Relaxed structures: Al2PAs

In Al2PAs, a fraction x of the Al atoms was replaced by Ga. Every composition used one cell of 8 atoms with 4 of these sites, and the atoms and the lattice relaxed.

AlGaPAs (I212121), relaxed in PBE (VASP):
{"group": "I2_12_12_1", "cell": {"a": 5.619, "b": 5.619, "c": 11.253}, "sites": [["Al", "4c", 0, 0.25, 0.3802], ["As", "4a", 0.2477, 0, 0.25], ["Ga", "4c", 0, 0.25, 0.879], ["P", "4b", 0.25, 0.4996, 0.5]]}

AlGa3P2As2 (Fmm2), relaxed in PBE (VASP):
{"group": "Fmm2", "cell": {"a": 7.949, "b": 7.949, "c": 11.253}, "sites": [["Al", "4a", 0, 0, 0.8803], ["As", "8d", 0.2489, 0, 0.7503], ["Ga", "4a", 0, 0, 0.3791], ["Ga", "8b", 0.25, 0.25, 0.1204], ["P", "8c", 0, 0.2499, 0.9996]]}
